Relaxed structures: InAl4As3Sb2

Films of InAl4As3Sb2 with (100) faces were cut to different thicknesses. Each has the bulk's composition, and bare surfaces. Indices refer to the conventional cell of the ordered crystal (C2). The in-plane lattice was held at the bulk's, and all atoms relaxed.

InAl4As3Sb2 (C2), relaxed in PBEsol (VASP):
{"group": "C2", "cell": {"a": 13.22, "b": 5.943, "c": 9.383, "beta": 134.71}, "sites": [["Al", "4c", 0.1085, 0.1146, 0.4157], ["Al", "4c", 0.1918, 0.6002, 0.7763], ["As", "2b", 0, 0.3492, 0.5], ["As", "4c", 0.2131, 0.3376, 0.3234], ["In", "2a", 0, 0.5664, 0], ["Sb", "4c", 0.1019, 0.8648, 0.8952]]}

The (100) surface of InAl4As3Sb2 (C2), 4.7 Å film, relaxed in HSE06 (VASP):
10
Lattice="5.9436 0 0 0 9.3857 0 0 0 17.0044" pbc="T T F"
As 4.058 4.085 6.489
Sb 2.163 6.202 7.217
Al 1.754 8.967 7.23
Al 3.507 1.863 7.731
As 5.426 0.041 8.502
In 5.786 4.734 8.502
Al 3.507 7.605 9.274
Al 1.754 0.501 9.774
Sb 2.163 3.266 9.787
As 4.058 5.383 10.516

The (100) surface of InAl4As3Sb2 (C2), 4.7 Å film, relaxed in PBEsol (VASP):
10
Lattice="5.9434 0 0 0 9.383 0 0 0 17.0044" pbc="T T F"
As 4.033 4.034 6.507
Sb 2.168 6.177 7.249
Al 1.765 8.95 7.24
Al 3.53 1.816 7.741
As 5.424 0.041 8.502
In 5.759 4.733 8.502
Al 3.53 7.649 9.263
Al 1.765 0.515 9.764
Sb 2.168 3.288 9.755
As 4.033 5.431 10.497

The (100) surface of InAl4As3Sb2 (C2), 4.7 Å film, relaxed in r2SCAN (VASP):
10
Lattice="5.9499 0 0 0 9.3948 0 0 0 17.0044" pbc="T T F"
As 4.069 4.027 6.503
Sb 2.166 6.221 7.207
Al 1.745 8.979 7.244
Al 3.515 1.831 7.747
As 5.425 0.041 8.502
In 5.799 4.739 8.502
Al 3.515 7.646 9.258
Al 1.745 0.498 9.761
Sb 2.166 3.257 9.797
As 4.069 5.45 10.501

The (100) surface of InAl4As3Sb2 (C2), 9.4 Å film, relaxed in HSE06 (VASP):
20
Lattice="5.9436 0 0 0 9.3857 0 0 0 21.7021" pbc="T T F"
As 4.328 4.188 6.66
Sb 2.579 6.248 7.175
Al 1.538 9.213 7.778
Al 3.843 2.218 8.021
In 0.316 4.915 8.33
As 5.003 0.07 8.512
Al 3.538 7.546 9.379
Sb 1.752 2.751 9.489
Al 0.375 0.73 10.533
As 4.959 5.858 10.513
Al 3.346 4.086 11.17
As 1.988 8.344 11.189
Sb 4.724 2.066 12.213
Al 0.567 6.656 12.323
As 2.032 4.746 13.19
In 3.288 9.287 13.372
Al 0.871 2.598 13.681
Al 4.51 4.989 13.924
Sb 5.551 7.954 14.527
As 1.356 0.629 15.042

The (100) surface of InAl4As3Sb2 (C2), 9.4 Å film, relaxed in PBEsol (VASP):
20
Lattice="5.9434 0 0 0 9.383 0 0 0 21.7021" pbc="T T F"
As 4.297 4.195 6.678
Sb 2.569 6.271 7.191
Al 1.652 9.242 8.01
Al 3.862 2.231 8.078
In 0.295 4.947 8.315
As 5.025 0.064 8.508
Al 3.56 7.549 9.381
Sb 1.681 2.736 9.465
As 4.967 5.848 10.524
Al 0.324 0.72 10.583
Al 3.295 4.095 11.119
As 1.996 8.35 11.179
Sb 4.653 2.079 12.237
Al 0.588 6.649 12.321
As 2.053 4.751 13.194
In 3.267 9.251 13.387
Al 0.89 2.584 13.624
Al 4.624 4.956 13.692
Sb 5.541 7.927 14.512
As 1.325 0.62 15.024

The (100) surface of InAl4As3Sb2 (C2), 9.4 Å film, relaxed in r2SCAN (VASP):
20
Lattice="5.9499 0 0 0 9.3948 0 0 0 21.7021" pbc="T T F"
As 4.224 4.184 6.593
Sb 2.43 6.299 7.335
Al 1.633 9.223 7.405
Al 3.591 1.977 7.744
As 5.159 0.02 8.366
In 0.202 4.767 8.35
Al 3.68 7.556 9.421
Sb 1.866 2.812 9.557
Al 0.452 0.742 10.399
As 5.026 5.824 10.555
As 2.051 8.392 11.147
Al 3.427 4.079 11.303
Sb 4.841 2.009 12.145
Al 0.705 6.66 12.282
As 2.184 4.801 13.337
In 3.177 0.054 13.352
Al 0.616 2.844 13.958
Al 4.608 4.993 14.297
Sb 5.405 7.917 14.367
As 1.249 0.637 15.109

The (100) surface of InAl4As3Sb2 (C2), 14.1 Å film, relaxed in HSE06 (VASP):
30
Lattice="5.9436 0 0 0 9.3857 0 0 0 26.3999" pbc="T T F"
As 4.357 4.177 6.615
Sb 2.592 6.229 7.172
Al 1.587 9.24 7.684
Al 3.838 2.187 7.958
In 0.361 4.831 8.322
As 5.038 0.051 8.449
Al 3.585 7.528 9.375
Sb 1.884 2.78 9.579
Al 0.402 0.763 10.433
As 4.979 5.788 10.455
As 1.951 8.365 11.141
Al 3.506 4 11.354
Al 0.622 6.554 12.169
Sb 5.011 2.031 12.305
In 3.232 0.082 13.2
As 2.041 4.775 13.2
Sb 5.011 7.52 14.095
Al 0.622 2.996 14.231
Al 3.506 5.55 15.046
As 1.951 1.186 15.259
As 4.979 3.762 15.945
Al 0.402 8.788 15.967
Sb 1.884 6.77 16.821
Al 3.585 2.022 17.025
As 5.038 0.114 17.951
In 0.361 4.719 18.077
Al 3.838 7.364 18.442
Al 1.587 0.311 18.716
Sb 2.592 3.321 19.228
As 4.357 5.374 19.785

The (100) surface of InAl4As3Sb2 (C2), 14.1 Å film, relaxed in PBEsol (VASP):
30
Lattice="5.9434 0 0 0 9.383 0 0 0 26.3999" pbc="T T F"
As 4.345 4.189 6.625
Sb 2.596 6.255 7.182
Al 1.694 9.216 7.897
Al 3.863 2.2 7.996
In 0.361 4.847 8.311
As 5.045 0.029 8.409
Al 3.599 7.534 9.385
Sb 1.844 2.769 9.576
Al 0.349 0.743 10.435
As 4.984 5.779 10.456
As 1.942 8.361 11.133
Al 3.494 3.994 11.334
Al 0.623 6.545 12.175
Sb 4.988 2.027 12.318
In 3.194 0.082 13.2
As 2.047 4.774 13.2
Sb 4.988 7.521 14.082
Al 0.623 3.003 14.225
Al 3.494 5.553 15.066
As 1.942 1.187 15.267
As 4.984 3.769 15.944
Al 0.349 8.805 15.965
Sb 1.844 6.779 16.824
Al 3.599 2.014 17.015
As 5.045 0.135 17.991
In 0.361 4.7 18.089
Al 3.863 7.348 18.404
Al 1.694 0.331 18.503
Sb 2.596 3.293 19.218
As 4.345 5.359 19.775

The (100) surface of InAl4As3Sb2 (C2), 14.1 Å film, relaxed in r2SCAN (VASP):
30
Lattice="5.9499 0 0 0 9.3948 0 0 0 26.3999" pbc="T T F"
As 4.286 4.165 6.575
Sb 2.478 6.288 7.234
Al 1.637 9.239 7.463
Al 3.669 2.013 7.77
In 0.283 4.765 8.326
As 5.141 0.025 8.397
Al 3.636 7.548 9.387
Sb 1.94 2.805 9.581
Al 0.456 0.784 10.393
As 4.993 5.795 10.471
As 1.985 8.388 11.131
Al 3.531 4.008 11.374
Al 0.653 6.576 12.164
Sb 5.049 2.022 12.292
In 3.263 0.082 13.2
As 2.05 4.78 13.2
Sb 5.049 7.537 14.108
Al 0.653 2.984 14.236
Al 3.531 5.552 15.026
As 1.985 1.172 15.268
As 4.993 3.765 15.929
Al 0.456 8.776 16.007
Sb 1.94 6.755 16.819
Al 3.636 2.011 17.013
As 5.141 0.14 18.003
In 0.283 4.794 18.074
Al 3.669 7.547 18.63
Al 1.637 0.321 18.936
Sb 2.478 3.271 19.166
As 4.286 5.395 19.825

The (100) surface of InAl4As3Sb2 (C2), 18.8 Å film, relaxed in HSE06 (VASP):
40
Lattice="5.9436 0 0 0 9.3857 0 0 0 31.0977" pbc="T T F"
As 4.381 4.179 6.614
Sb 2.609 6.227 7.157
Al 1.602 9.261 7.685
Al 3.869 2.196 7.962
In 0.382 4.835 8.324
As 5.06 0.057 8.461
Al 3.602 7.523 9.358
Sb 1.904 2.779 9.573
Al 0.433 0.765 10.445
As 4.988 5.791 10.455
As 1.978 8.35 11.13
Al 3.512 4.003 11.354
Al 0.627 6.56 12.171
Sb 5.017 2.034 12.303
In 3.286 0.038 13.179
As 2.033 4.775 13.196
Al 0.627 2.982 14.235
Sb 5.098 7.531 14.153
Al 3.512 5.589 14.998
As 1.944 1.119 15.187
As 4.916 3.78 15.911
Al 0.54 8.695 16.1
Al 3.599 1.917 16.863
Sb 2.126 6.753 16.945
As 5.005 0.124 17.902
In 0.314 4.861 17.918
Sb 2.046 2.865 18.795
Al 3.599 7.724 18.927
Al 0.54 0.896 19.744
As 4.95 5.935 19.967
As 2.016 8.493 20.642
Al 3.405 4.134 20.652
Sb 4.875 2.119 21.525
Al 0.63 6.762 21.74
As 2.088 4.842 22.637
In 3.354 0.064 22.773
Al 0.897 2.703 23.135
Al 4.574 5.023 23.413
Sb 5.581 8.058 23.941
As 1.409 0.72 24.484

The (100) surface of InAl4As3Sb2 (C2), 18.8 Å film, relaxed in PBEsol (VASP):
40
Lattice="5.9434 0 0 0 9.383 0 0 0 31.0977" pbc="T T F"
As 4.373 4.194 6.624
Sb 2.612 6.253 7.169
Al 1.717 9.238 7.896
Al 3.9 2.206 7.997
In 0.379 4.855 8.318
As 5.076 0.037 8.43
Al 3.615 7.533 9.367
Sb 1.867 2.769 9.562
Al 0.391 0.748 10.455
As 4.989 5.785 10.459
As 1.977 8.347 11.134
Al 3.498 3.996 11.331
Al 0.623 6.555 12.175
Sb 4.995 2.033 12.316
In 3.266 0.034 13.191
As 2.028 4.767 13.185
Al 0.626 2.983 14.235
Sb 5.092 7.534 14.156
Al 3.502 5.585 14.988
As 1.936 1.119 15.195
As 4.907 3.778 15.903
Al 0.531 8.695 16.11
Al 3.597 1.914 16.863
Sb 2.12 6.746 16.942
As 5 0.13 17.912
In 0.294 4.863 17.907
Sb 2.024 2.864 18.782
Al 3.595 7.726 18.922
Al 0.526 0.901 19.767
As 4.948 5.934 19.964
Al 3.363 4.149 20.642
As 2.017 8.496 20.639
Sb 4.839 2.129 21.536
Al 0.643 6.747 21.73
As 2.105 4.86 22.668
In 3.351 0.042 22.779
Al 0.928 2.691 23.101
Al 4.689 5.042 23.202
Sb 5.584 8.027 23.929
As 1.401 0.703 24.473

The (100) surface of InAl4As3Sb2 (C2), 18.8 Å film, relaxed in r2SCAN (VASP):
40
Lattice="5.9499 0 0 0 9.3948 0 0 0 31.0977" pbc="T T F"
As 4.287 4.164 6.563
Sb 2.469 6.286 7.25
Al 1.662 9.215 7.423
Al 3.666 1.99 7.746
In 0.276 4.748 8.33
As 5.174 0.019 8.392
Al 3.66 7.548 9.382
Sb 1.961 2.806 9.57
Al 0.489 0.784 10.391
As 5 5.79 10.475
As 2.015 8.379 11.13
Al 3.527 4.009 11.377
Al 0.668 6.575 12.157
Sb 5.048 2.021 12.272
In 3.314 0.046 13.197
As 2.045 4.782 13.207
Sb 5.132 7.532 14.147
Al 0.636 2.978 14.222
Al 3.537 5.592 14.999
As 1.958 1.131 15.198
As 4.933 3.773 15.899
Al 0.562 8.706 16.098
Al 3.611 1.926 16.875
Sb 2.157 6.766 16.951
As 5.02 0.121 17.89
In 0.339 4.858 17.901
Sb 2.073 2.883 18.825
Al 3.643 7.724 18.941
Al 0.552 0.894 19.721
As 4.99 5.92 19.968
As 2.025 8.508 20.623
Al 3.464 4.119 20.707
Sb 4.936 2.097 21.528
Al 0.685 6.75 21.715
As 2.2 4.884 22.705
In 3.251 0.155 22.768
Al 0.691 2.914 23.352
Al 4.637 5.084 23.674
Sb 5.444 8.012 23.848
As 1.312 0.74 24.535
